Relaxed structures: CrSn2

Films of CrSn2 with (0001) faces were cut to different thicknesses. Each has the bulk's composition, and bare surfaces. The in-plane lattice was held at the bulk's, and all atoms relaxed.

CrSn2 (P6422), spin-polarized, relaxed in PBEsol (Quantum ESPRESSO):
{"group": "P6_422", "cell": {"a": 5.248, "c": 7.441}, "sites": [["Cr", "3c", 0, 0.5, "1/3"], ["Sn", "6i", 0.1714, 0.3429, 0]]}

The (0001) surface of CrSn2 (P6422), 5.0 Å film, spin-polarized, relaxed in PBEsol (Quantum ESPRESSO):
6
Lattice="5.2481 0 0 -2.6241 4.545 0 0 0 15.4785" pbc="T T F"
Sn 0.009 1.51 6.352
Sn 2.615 3.035 6.352
Cr 2.624 0 6.76
Cr -1.312 2.273 8.719
Sn 1.303 0.763 9.127
Sn 1.321 3.782 9.127

The (0001) surface of CrSn2 (P6422), 7.4 Å film, spin-polarized, relaxed in PBEsol (Quantum ESPRESSO):
9
Lattice="5.2481 0 0 -2.6241 4.545 0 0 0 17.9569" pbc="T T F"
Sn -0.046 1.574 6.34
Sn 2.671 2.971 6.34
Cr 2.624 0 6.728
Sn 1.301 0.751 8.978
Cr -1.312 2.273 8.978
Sn 1.323 3.794 8.978
Cr 1.312 2.273 11.229
Sn 3.908 0.827 11.617
Sn -1.284 3.718 11.617

The (0001) surface of CrSn2 (P6422), 9.9 Å film, spin-polarized, relaxed in PBEsol (Quantum ESPRESSO):
12
Lattice="5.2481 0 0 -2.6241 4.545 0 0 0 20.4354" pbc="T T F"
Sn -0.058 1.569 6.368
Sn 2.682 2.976 6.368
Cr 2.624 0 6.71
Sn 1.311 0.799 8.976
Cr -1.312 2.273 9.039
Sn 1.313 3.746 8.976
Cr 1.312 2.273 11.396
Sn 3.937 0.799 11.46
Sn -1.313 3.746 11.46
Cr 2.624 0 13.725
Sn 0.058 1.569 14.067
Sn 2.566 2.976 14.067

The (0001) surface of CrSn2 (P6422), 12.4 Å film, spin-polarized, relaxed in PBEsol (Quantum ESPRESSO):
15
Lattice="5.2481 0 0 -2.6241 4.545 0 0 0 22.9138" pbc="T T F"
Sn -0.059 1.566 6.333
Sn 2.683 2.979 6.333
Cr 2.624 0 6.718
Sn 1.294 0.806 8.978
Cr -1.312 2.273 8.973
Sn 1.33 3.739 8.978
Sn 3.884 0.787 11.457
Cr 1.312 2.273 11.457
Sn -1.26 3.758 11.457
Cr 2.624 0 13.941
Sn 0.051 1.524 13.936
Sn 2.573 3.021 13.936
Cr -1.312 2.273 16.196
Sn 1.386 0.732 16.58
Sn 1.238 3.813 16.58
